Relaxed structures: NbSe2

In a sheet of NbSe2, every Nb atom was replaced by Sn or Hf. Each began in the structure of NbSe2, and the atoms and the in-plane lattice relaxed within its symmetry.

A sheet of HfSe2, held on the lattice of NbSe2, relaxed in PBEsol (Quantum ESPRESSO):
3
Lattice="-1.7088 -2.9597 0 3.4175 0 0 0 0 16.3653" pbc="T T F"
Se 0 -1.973 6.478
Hf 0 0 8.183
Se 1.709 -0.987 9.888
